Relaxed structures: Bi3AsSe2

One point defect at a time was put into Bi3AsSe2: Se vacancy (site 2 of 2); Bi vacancy (site 2 of 2). The perfect cell has 36 atoms. Its lattice was held, and the atoms relaxed.

A neutral Se vacancy (site 2 of 2) in Bi3AsSe2 (C2/c), 36-atom cell, relaxed in r2SCAN (our DFT code) (doubtful: the cells may differ in a second way, such as a distortion that only some of them made, so their differences needn't come from the stated change):
35
Lattice="-0.5172 -6.9658 -6.8024 -0.5172 6.9658 -6.8024 10.0467 0 -6.7899" pbc="T T T"
As 8.609 1.064 -18.291
Bi 6.221 1.008 -16.744
As 6.794 -1.526 -15.107
Bi 7.748 1.517 -13.836
Bi 7.999 -3.572 -13.57
Bi 0.793 0.923 -13.59
Bi 4.483 -1.03 -13.385
Bi 7.815 5.836 -13.427
Se 8.556 -0.822 -12.047
As 5.047 1.373 -12.017
Se 1.682 -1.285 -11.846
Se 8.535 3.626 -11.846
Se 5.783 -3.846 -11.664
Se 5.134 5.7 -11.709
Bi 6.08 -1.15 -10.723
Bi 2.845 -3.775 -10.316
Bi 2.711 1.134 -10.339
Bi -0.701 3.396 -10.173
Bi 6.213 3.54 -10.068
Bi -0.591 -1.209 -10.046
Se 0.503 -3.812 -8.586
As 3.63 -0.844 -8.585
Se 3.855 -5.641 -8.462
Se 7.432 1.344 -8.439
Se 3.753 3.171 -8.435
Se 7.073 -3.032 -8.224
Bi 0.623 2.455 -7.603
Bi 1.039 -0.585 -7.517
Bi 4.671 1.066 -6.85
Bi 4.647 -3.375 -6.711
As 2.362 1.111 -5.063
Se 2.046 -3.022 -4.992
Bi 3.132 -1.012 -3.411
Bi -0.223 1.044 -3.392
As 0.62 -0.939 -1.618

A neutral Se vacancy (site 2 of 2) in Bi3AsSe2 (C2/c), 36-atom cell, relaxed in PBEsol (our DFT code):
35
Lattice="-0.4923 -6.9019 -6.7358 -0.4923 6.9019 -6.7358 9.9291 0 -6.7514" pbc="T T T"
As 8.367 1.128 -18.29
Bi 5.921 1.114 -16.702
As 6.724 -1.323 -15.093
Se 3.311 1.187 -15.049
Bi 7.76 1.275 -13.611
Bi 7.776 -3.453 -13.428
Bi 4.326 -1.066 -13.389
Bi 0.765 1.022 -13.368
Bi 7.843 5.77 -13.39
Se 8.61 -0.987 -11.929
As 5.117 1.225 -11.857
Se 8.623 3.538 -11.785
Se 5.366 -3.503 -11.678
Se 1.734 -1.276 -11.707
Se 5.269 5.812 -11.697
Bi 6.084 -0.997 -10.254
Bi 2.74 -3.579 -10.162
Bi 2.661 1.125 -10.19
Bi -0.686 3.46 -10.055
Bi 6.204 3.491 -10.091
Bi -0.678 -1.116 -9.928
Se 0.326 -3.708 -8.417
Se 7.135 -3.194 -8.358
As 3.701 -0.966 -8.445
Se 7.266 1.206 -8.409
Se 3.779 3.277 -8.43
Bi 0.747 2.334 -7.571
Bi 1.06 -0.752 -7.265
Bi 4.63 1.108 -6.769
Bi 4.661 -3.372 -6.704
Se 2.179 -3.174 -5.026
As 2.302 1.137 -5.003
Bi 3.173 -1.023 -3.379
Bi -0.192 1.021 -3.344
As 0.762 -0.999 -1.647

A neutral Se vacancy (site 2 of 2) in Bi3AsSe2 (C2/c), 36-atom cell, relaxed in LDA (CP2K):
35
Lattice="-0.523 -6.8219 -6.7538 -0.523 6.8219 -6.7538 9.8832 0 -6.7204" pbc="T T T"
As 8.276 1.115 -18.269
Bi 5.851 1.101 -16.72
As 6.634 -1.333 -15.088
Se 3.231 1.156 -15.057
Bi 7.707 1.28 -13.589
Bi 7.717 -3.42 -13.427
Bi 4.277 -1.075 -13.437
Bi 0.704 0.999 -13.413
Bi 7.76 5.716 -13.381
Se 8.509 -0.978 -11.882
As 5.043 1.186 -11.87
Se 5.33 -3.478 -11.682
Se 1.657 -1.281 -11.712
Se 8.521 3.496 -11.749
Se 5.195 5.751 -11.69
Bi 6.055 -0.987 -10.265
Bi 2.659 1.094 -10.263
Bi 2.7 -3.562 -10.184
Bi -0.696 3.397 -10.061
Bi 6.135 3.456 -10.079
Bi -0.686 -1.097 -9.949
Se 0.304 -3.677 -8.449
As 3.635 -0.944 -8.436
Se 7.213 1.197 -8.395
Se 3.695 3.229 -8.422
Se 7.074 -3.145 -8.321
Bi 0.692 2.356 -7.546
Bi 1.029 -0.691 -7.336
Bi 4.577 1.102 -6.774
Bi 4.625 -3.318 -6.713
Se 2.139 -3.14 -5.022
As 2.274 1.135 -5
Bi 3.142 -0.996 -3.395
Bi -0.208 1.012 -3.337
As 0.738 -0.978 -1.643

A neutral Bi vacancy (site 2 of 2) in Bi3AsSe2 (C2/c), 36-atom cell, relaxed in r2SCAN (our DFT code) (doubtful: the cells may differ in a second way, such as a distortion that only some of them made, so their differences needn't come from the stated change):
35
Lattice="-0.5172 -6.9658 -6.8024 -0.5172 6.9658 -6.8024 10.0467 0 -6.7899" pbc="T T T"
As 8.13 0.934 -18.694
Bi 9.232 -1.113 -17.058
As 6.673 -0.684 -15.216
Bi 7.642 -3.64 -13.774
Bi 4.348 -0.755 -13.594
Bi 4.284 3.338 -13.485
Bi 7.848 5.754 -13.548
Se 5.24 -3.108 -12.109
Se 8.9 -1.248 -11.914
Se 1.563 -1.127 -11.913
As 5.272 1.225 -11.868
Se 5.166 5.661 -11.904
Se 8.963 3.454 -11.754
Bi 6.252 -5.835 -10.31
Bi 2.666 -3.439 -10.315
Bi 9.733 -3.401 -10.315
Bi 2.936 1.139 -10.262
Bi 6.21 -1.313 -10.117
Bi 6.559 3.896 -9.626
Se 7.115 -3.576 -8.643
As 3.812 -1.019 -8.577
Se 3.513 -5.649 -8.507
Se 0.356 -3.37 -8.472
Se 7.475 0.871 -8.456
Se 3.867 3.244 -8.515
As 0.191 5.52 -8.49
Se 0.21 1.161 -8.398
Bi 1.037 -5.799 -6.991
Bi 1.248 -1.034 -6.846
Bi 1.174 3.355 -6.79
Bi 4.762 0.957 -6.745
Se 2.201 -3.369 -5.121
As 2.389 1.088 -5.044
Bi 3.188 -1.116 -3.404
Bi -0.093 0.936 -3.32

A neutral Bi vacancy (site 2 of 2) in Bi3AsSe2 (C2/c), 36-atom cell, relaxed in PBEsol (our DFT code):
35
Lattice="-0.4923 -6.9019 -6.7358 -0.4923 6.9019 -6.7358 9.9291 0 -6.7514" pbc="T T T"
Bi 9.119 -1.117 -16.896
Bi 5.772 1.096 -16.84
As 6.694 -1.095 -15.165
Bi 7.708 -3.451 -13.456
Bi 4.339 -0.964 -13.466
Bi 4.269 3.357 -13.469
As 8.624 -5.778 -11.851
Se 5.205 -3.276 -11.835
Se 1.662 -1.169 -11.843
As 5.23 1.11 -11.799
Se 5.203 5.609 -11.816
Se 8.724 -1.159 -11.727
Se 8.759 3.471 -11.738
Bi 9.65 -3.382 -10.168
Bi 2.884 1.075 -10.19
Bi 2.725 -3.427 -10.132
Bi 6.187 -1.142 -10.053
Bi 6.303 3.62 -9.938
Se 3.631 -5.737 -8.474
Se 7.122 -3.51 -8.517
Se 0.268 -3.343 -8.415
As 3.742 -1.09 -8.395
Se 0.258 1.141 -8.411
Se 7.247 1.141 -8.38
Se 3.758 3.284 -8.448
As 0.252 5.621 -8.413
Bi 1.122 -5.803 -6.804
Bi 1.277 -1.012 -6.767
Bi 1.194 3.386 -6.767
Bi 8.255 -1.092 -6.736
Bi 4.686 1.056 -6.692
Se 2.179 -3.436 -5.114
As 2.29 1.143 -4.983
Bi 3.144 -1.114 -3.392
Bi -0.162 1.096 -3.338

A neutral Bi vacancy (site 2 of 2) in Bi3AsSe2 (C2/c), 36-atom cell, relaxed in LDA (CP2K):
35
Lattice="-0.523 -6.8219 -6.7538 -0.523 6.8219 -6.7538 9.8832 0 -6.7204" pbc="T T T"
Bi 9.032 -1.112 -16.899
Bi 5.689 1.082 -16.858
As 6.611 -1.061 -15.168
Bi 7.624 -3.431 -13.459
Bi 4.283 -0.938 -13.467
Bi 4.215 3.283 -13.438
Se 1.589 -1.153 -11.87
As 8.548 -5.697 -11.838
Se 5.136 -3.24 -11.842
As 5.173 1.11 -11.802
Se 5.133 5.541 -11.807
Se 8.684 -1.149 -11.741
Se 8.682 3.41 -11.71
Bi 2.663 -3.4 -10.155
Bi 2.834 1.056 -10.194
Bi 9.605 -3.322 -10.147
Bi 6.13 -1.178 -10.014
Bi 6.246 3.602 -9.906
Se 3.574 -5.66 -8.473
Se 7.083 -3.459 -8.506
Se 0.219 -3.298 -8.441
As 3.71 -1.061 -8.433
Se 0.219 1.123 -8.44
Se 7.205 1.111 -8.368
Se 3.704 3.237 -8.44
As 0.205 5.546 -8.422
Bi 1.097 -5.724 -6.803
Bi 1.235 -1.013 -6.779
Bi 1.154 3.364 -6.788
Bi 8.22 -1.06 -6.699
Bi 4.641 1.037 -6.697
Se 2.155 -3.384 -5.139
As 2.267 1.111 -4.982
Bi 3.124 -1.085 -3.375
Bi -0.19 1.092 -3.373
